Crystal record: Y6AsN2S2 (C2/m)

The starting structure is a calculated one from the Alexandria database (agm004583312).

How was it computed?
Structure relaxed by r2SCAN in our DFT code. Relaxed separately: PBEsol (our DFT code) and the machine-learned potential SevenNet-0.

Computing times, on virtual CPUs of a shared AMD EPYC server
Method | k-points | One run
r2SCAN (our DFT code) | 7×7×6 | 69 s on 2 CPUs
r2SCAN (VASP) | 7×7×6 | not given
PBEsol (our DFT code) | 7×7×6 | 82 s on 1 CPU
MS-B86bl (VASP) | 7×7×6 | not given
r2SCAN+D3(BJ) (our DFT code) | 7×7×6 | 68 s on 1 CPU
HSE06 (our DFT code) | 7×7×6 | 48 s on 8 CPUs
SevenNet-0 | n/a | under 1 s on 1 CPU
One run is the wall time to compute the 11-atom cell from scratch, at fixed geometry with those k-points, plus any analysis of its bands, orbitals and charges, which differs between methods.

The formation energy's elemental references include the S8 molecule. The density of states is a broadened average over interpolated bands, and can be 20% or more from the value at the Fermi level itself.

What does the calculation predict?
Formation energy (eV/atom): r2SCAN gives −1.823, PBEsol gives −1.697, SevenNet-0 gives −1.556
Volume per atom (Å³): r2SCAN gives 20.44, PBEsol gives 19.75, SevenNet-0 gives 20.65
Bulk modulus (GPa): PBEsol gives 101, SevenNet-0 gives 78
Density of states within 0.4 eV of E_F (states/eV per atom): r2SCAN gives 0.36, PBEsol gives 0.37
Shear modulus (GPa): PBEsol gives 63, SevenNet-0 gives 39
Debye temperature from elasticity (K): PBEsol gives 419, SevenNet-0 gives 336
Highest phonon at Γ (cm⁻¹): PBEsol gives 367, SevenNet-0 gives 317

It has no band gap in r2SCAN, and the states at the Fermi level are mainly Y d. It has none in HSE06 either.

What is known of its stability?
At 0 K, PBEsol finds no imaginary vibration at the zone centre.

Where are the atoms?
Monoclinic, C2/m (No. 12), with a = 6.426 Å, b = 11.295 Å, c = 6.555 Å, β = 109.1°
N 4h (0, 0.1648, 1/2)
S 4g (0, 0.3390, 0)
As 2a (0, 0, 0)
Y 4i (0.226, 0, 0.713), 8j (0.247, 0.1791, 0.278)